Relaxed structures: Zn2Cd2Se3Te

In Zn2Cd2Se3Te, every Zn atom was replaced by Sn, Hg or Pb. Each began in the structure of Zn2Cd2Se3Te, and the atoms and the lattice relaxed within its symmetry.

Zn2Cd2Se3Te (Pm), relaxed in PBEsol (our DFT code):
{"group": "Pm", "cell": {"a": 6.975, "b": 4.194, "c": 7.256, "beta": 90.03}, "sites": [["Cd", "1a", 0.0147, 0, 0.3191], ["Cd", "1b", 0.0153, 0.5, 0.8489], ["Se", "1a", 0.3916, 0, 0.3283], ["Se", "1b", 0.3896, 0.5, 0.837], ["Se", "1b", 0.8548, 0.5, 0.1706], ["Te", "1a", 0.8541, 0, 0.6641], ["Zn", "1a", 0.4803, 0, 0.6657], ["Zn", "1b", 0.503, 0.5, 0.1663]]}

Zn2Cd2Se3Te (Pm), relaxed in HSE06 (our DFT code):
{"group": "Pm", "cell": {"a": 7.04, "b": 4.248, "c": 7.351, "beta": 90.03}, "sites": [["Cd", "1a", 0.013, 0, 0.3195], ["Cd", "1b", 0.0141, 0.5, 0.8482], ["Se", "1a", 0.3907, 0, 0.3285], ["Se", "1b", 0.3888, 0.5, 0.8371], ["Se", "1b", 0.8566, 0.5, 0.17], ["Te", "1a", 0.8555, 0, 0.6643], ["Zn", "1a", 0.4811, 0, 0.666], ["Zn", "1b", 0.5037, 0.5, 0.1665]]}

Zn2Cd2Se3Te (Pm), relaxed in AM05 (SIESTA):
{"group": "Pm", "cell": {"a": 7.008, "b": 4.244, "c": 7.345, "beta": 90.04}, "sites": [["Cd", "1a", 0.0135, 0, 0.3187], ["Cd", "1b", 0.0135, 0.5, 0.8483], ["Se", "1a", 0.3916, 0, 0.3287], ["Se", "1b", 0.3894, 0.5, 0.8374], ["Se", "1b", 0.8569, 0.5, 0.1701], ["Te", "1a", 0.8566, 0, 0.6636], ["Zn", "1a", 0.4798, 0, 0.6663], ["Zn", "1b", 0.5022, 0.5, 0.1668]]}

Sn2Cd2Se3Te (Pm), relaxed in r2SCAN (our DFT code):
{"group": "Pm", "cell": {"a": 6.254, "b": 4.894, "c": 8.431, "beta": 90.04}, "sites": [["Cd", "1a", 0.9875, 0, 0.3195], ["Cd", "1b", 0.9855, 0.5, 0.8473], ["Se", "1a", 0.4243, 0, 0.3311], ["Se", "1b", 0.4224, 0.5, 0.8345], ["Se", "1b", 0.9035, 0.5, 0.1684], ["Sn", "1a", 0.4238, 0, 0.6665], ["Sn", "1b", 0.4528, 0.5, 0.1671], ["Te", "1a", 0.9036, 0, 0.6656]]}

Sn2Cd2Se3Te (Pm), relaxed in HSE06 (our DFT code):
{"group": "Pm", "cell": {"a": 6.293, "b": 4.879, "c": 8.459, "beta": 90.03}, "sites": [["Cd", "1a", 0.9921, 0, 0.3206], ["Cd", "1b", 0.9894, 0.5, 0.8468], ["Se", "1a", 0.4225, 0, 0.3319], ["Se", "1b", 0.4202, 0.5, 0.8348], ["Se", "1b", 0.9036, 0.5, 0.1675], ["Sn", "1a", 0.4226, 0, 0.6664], ["Sn", "1b", 0.4541, 0.5, 0.1666], ["Te", "1a", 0.8988, 0, 0.6653]]}

Sn2Cd2Se3Te (Pm), relaxed in AM05 (SIESTA):
{"group": "Pm", "cell": {"a": 6.152, "b": 4.907, "c": 8.466, "beta": 90.04}, "sites": [["Cd", "1a", 0.9822, 0, 0.3193], ["Cd", "1b", 0.9794, 0.5, 0.8475], ["Se", "1a", 0.4297, 0, 0.332], ["Se", "1b", 0.4274, 0.5, 0.834], ["Se", "1b", 0.9108, 0.5, 0.1685], ["Sn", "1a", 0.4207, 0, 0.6667], ["Sn", "1b", 0.4433, 0.5, 0.1667], ["Te", "1a", 0.9099, 0, 0.6653]]}

Hg2Cd2Se3Te (Pm), relaxed in PBEsol (our DFT code):
{"group": "Pm", "cell": {"a": 7.168, "b": 4.39, "c": 7.607, "beta": 90.04}, "sites": [["Cd", "1a", 0.0081, 0, 0.3194], ["Cd", "1b", 0.0058, 0.5, 0.848], ["Hg", "1a", 0.4834, 0, 0.666], ["Hg", "1b", 0.5043, 0.5, 0.1667], ["Se", "1a", 0.3772, 0, 0.3285], ["Se", "1b", 0.3734, 0.5, 0.8377], ["Se", "1b", 0.8775, 0.5, 0.1699], ["Te", "1a", 0.8739, 0, 0.6637]]}

Hg2Cd2Se3Te (Pm), relaxed in HSE06 (our DFT code):
{"group": "Pm", "cell": {"a": 7.234, "b": 4.43, "c": 7.675, "beta": 90.03}, "sites": [["Cd", "1a", 0.0075, 0, 0.3195], ["Cd", "1b", 0.006, 0.5, 0.8478], ["Hg", "1a", 0.4847, 0, 0.6662], ["Hg", "1b", 0.5041, 0.5, 0.1667], ["Se", "1a", 0.377, 0, 0.3287], ["Se", "1b", 0.3737, 0.5, 0.8376], ["Se", "1b", 0.8768, 0.5, 0.1696], ["Te", "1a", 0.8736, 0, 0.664]]}

Hg2Cd2Se3Te (Pm), relaxed in AM05 (SIESTA):
{"group": "Pm", "cell": {"a": 7.196, "b": 4.429, "c": 7.671, "beta": 90.02}, "sites": [["Cd", "1a", 0.0086, 0, 0.6793], ["Cd", "1b", 0.0058, 0.5, 0.152], ["Hg", "1a", 0.4802, 0, 0.3349], ["Hg", "1b", 0.5041, 0.5, 0.8338], ["Se", "1a", 0.379, 0, 0.6724], ["Se", "1b", 0.3745, 0.5, 0.1626], ["Se", "1b", 0.8783, 0.5, 0.8295], ["Te", "1a", 0.8729, 0, 0.3355]]}

Sn2Cd2Se3Te (Pm), held on the lattice of Zn2Cd2Se3Te, relaxed in PBEsol (our DFT code):
{"group": "Pm", "cell": {"a": 6.973, "b": 4.196, "c": 7.254, "beta": 90.03}, "sites": [["Cd", "1a", 0.6914, 0, 0.4824], ["Cd", "1b", 0.1725, 0.5, 0.0445], ["Se", "1a", 0.4217, 0, 0.1522], ["Se", "1b", 0.4675, 0.5, 0.6408], ["Se", "1b", 0.9268, 0.5, 0.3446], ["Sn", "1a", 0.2027, 0, 0.4986], ["Sn", "1b", 0.6685, 0.5, 0.9947], ["Te", "1a", 0.9524, 0, 0.8423]]}

Sn2Cd2Se3Te (Pm), held on the lattice of Zn2Cd2Se3Te, relaxed in r2SCAN (our DFT code):
{"group": "Pm", "cell": {"a": 7.033, "b": 4.229, "c": 7.31, "beta": 90.04}, "sites": [["Cd", "1a", 0.6759, 0, 0.4519], ["Cd", "1b", 0.1684, 0.5, 0.0659], ["Se", "1a", 0.43, 0, 0.1455], ["Se", "1b", 0.477, 0.5, 0.634], ["Se", "1b", 0.9344, 0.5, 0.3627], ["Sn", "1a", 0.1899, 0, 0.5134], ["Sn", "1b", 0.6621, 0.5, 0.9711], ["Te", "1a", 0.9658, 0, 0.8557]]}

Sn2Cd2Se3Te (Pm), held on the lattice of Zn2Cd2Se3Te, relaxed in HSE06 (our DFT code):
{"group": "Pm", "cell": {"a": 7.039, "b": 4.249, "c": 7.351, "beta": 90.03}, "sites": [["Cd", "1a", 0.6707, 0, 0.4432], ["Cd", "1b", 0.1668, 0.5, 0.074], ["Se", "1a", 0.4306, 0, 0.1422], ["Se", "1b", 0.481, 0.5, 0.6301], ["Se", "1b", 0.9349, 0.5, 0.3672], ["Sn", "1a", 0.187, 0, 0.5175], ["Sn", "1b", 0.6621, 0.5, 0.9652], ["Te", "1a", 0.9703, 0, 0.8606]]}

Sn2Cd2Se3Te (Pm), held on the lattice of Zn2Cd2Se3Te, relaxed in AM05 (SIESTA):
{"group": "Pm", "cell": {"a": 7.007, "b": 4.245, "c": 7.344, "beta": 90.03}, "sites": [["Cd", "1a", 0.6909, 0, 0.4836], ["Cd", "1b", 0.173, 0.5, 0.0425], ["Se", "1a", 0.4204, 0, 0.1541], ["Se", "1b", 0.4692, 0.5, 0.641], ["Se", "1b", 0.9265, 0.5, 0.3431], ["Sn", "1a", 0.2016, 0, 0.4979], ["Sn", "1b", 0.6695, 0.5, 0.9954], ["Te", "1a", 0.9524, 0, 0.8423]]}
